VFe8 (I4/mmm)

This crystal was modelled from VCr8 (I4/mmm) by replacing Cr by Fe.

r2SCAN: meta-GGA DFT (our DFT code), gave the structure
MACE-MPA-0: machine-learned potential, relaxed for itself

Computing times, on virtual CPUs of a shared AMD EPYC server
Method | k-points | One run
r2SCAN (our DFT code) | 11×11×11 | 1.7 min on 4 CPUs
r2SCAN (VASP) | 11×11×11 | not given
r2SCAN-L (VASP) | 11×11×11 | not given
r2SCAN (our DFT code, second run) | 11×11×11 | 60 s on 2 CPUs
MACE-MPA-0 | n/a | under 1 s on 1 CPU
PBEsol+DMFT (w2dynamics) | 12×12×12 | not given
One run is the wall time to compute the 9-atom cell from scratch, at fixed geometry with those k-points, plus any analysis of its bands, orbitals and charges, which differs between methods. DMFT's k-points and times are for primitive cells, which can have fewer atoms, and one run covers its bands and all the iterations of its loop.

r2SCAN tends to overstate a metal's moments. Bulk VFe8 was computed with parallel spins. At its relaxed geometry under PBEsol, the lower of two antiparallel starts ends about 65 meV per magnetic atom higher, and no other order was tried. That test may not hold for r2SCAN, which finds much larger moments.

The crystal is tetragonal (I4/mmm). Its primitive cell in fractional coordinates:
a, b, c = 2.916, 6.202, 6.202 Å; α, β, γ = 93.17°, 103.59°, 76.41°
V 0 0 0
Fe 0.6678 0 0.3356
Fe 0.3322 0 0.6644
Fe 0.3322 0.3356 0
Fe 0.6678 0.6644 0
Fe 0.6653 0.3347 0.6653
Fe 0.3347 0.6653 0.3347
Fe 0 0.6653 0.6653
Fe 0 0.3347 0.3347

Formation energy (eV/atom): MACE-MPA-0 gives −0.043
Volume per atom (Å³): MACE-MPA-0 gives 11.96
Bulk modulus (GPa): MACE-MPA-0 gives 197

The hybrid HSE06 in our DFT code has no result, as its electronic state failed the program's own checks. Dynamical mean-field theory (PBEsol+DMFT in w2dynamics; U = 6.6 eV and J = 0.82 eV on Fe d; U = 4.9 eV and J = 0.64 eV on V d) describes the paramagnet at 600 K. Such results depend on U and J. The paramagnet is a bad metal, in which d electrons of Fe scatter too strongly to form quasiparticles, so it has no mass enhancement. It has unscreened d moments of up to 1.8 μB.

At 0 K, MACE-MPA-0 finds no imaginary vibration in a supercell of 18 atoms.